Ba4MgSe5 (R-3m)

This crystal was modelled from Ca4MgSe5 (R-3m) by replacing Ca by Ba.

How was it computed?
r2SCAN: meta-GGA DFT (our DFT code), gave the structure
HSE06: hybrid DFT (our DFT code), at the r2SCAN geometry
PBEsol: plane-wave DFT (our DFT code), relaxed for itself

Computing times, on virtual CPUs of a shared AMD EPYC server
Method | k-points | One run
r2SCAN (our DFT code) | 7×7×7 | 1.9 min on 1 CPU
PBEsol (our DFT code) | 7×7×7 | 70 s on 1 CPU
mTASK (VASP) | 7×7×7 | not given
HSE12 (our DFT code) | 4×4×4 | 62 s on 4 CPUs
HSE06 (our DFT code) | 4×4×4 | 57 s on 4 CPUs
One run is the wall time to compute the 10-atom cell from scratch, at fixed geometry with those k-points, plus any analysis of its bands, orbitals and charges, which differs between methods. Semilocal runs correct the energies, forces and stresses of HSE06 (our DFT code) for a coarse k-mesh, and a single run's time leaves them out.

The HSE06 k-mesh is coarse, which can put its gap about 0.05 eV off.

Where are the atoms?
data_Ba4MgSe5
_symmetry_space_group_name_H-M 'R-3m'
_symmetry_Int_Tables_number 166
_cell_length_a 4.538
_cell_length_b 4.538
_cell_length_c 55.68
_cell_angle_alpha 90
_cell_angle_beta 90
_cell_angle_gamma 120
loop_
_atom_site_label
_atom_site_fract_x
_atom_site_fract_y
_atom_site_fract_z
Mg1 0 0 0
Ba1 0 0 0.2022
Ba2 0 0 0.3934
Se1 0 0 0.5
Se2 0 0 0.0956
Se3 0 0 0.3086

Ba has 6 Se at 3.28 Å; Mg has 6 Se at 2.96 Å.

What is known of its stability?
At 0 K, r2SCAN finds no imaginary vibration at the zone centre.

What does the calculation predict?
Property | Method and value
Band gap (eV) | r2SCAN gives 2.22, HSE06 gives 2.66, PBEsol gives 1.68
Formation energy (eV/atom) | r2SCAN gives −2.128, PBEsol gives −1.852
Volume per atom (Å³) | r2SCAN gives 33.11, PBEsol gives 31.78
Mean static permittivity | PBEsol gives 16.2
Bulk modulus (GPa) | PBEsol gives 43
Harmonic-mean electron mass (m_e) | r2SCAN gives 0.447, HSE06 gives 0.432, PBEsol gives 0.411

In r2SCAN the gap is indirect; the valence edge is mainly Se p; the conduction edge is mainly Ba d. mTASK in the program VASP disagrees on the band gap, giving 3.69 eV.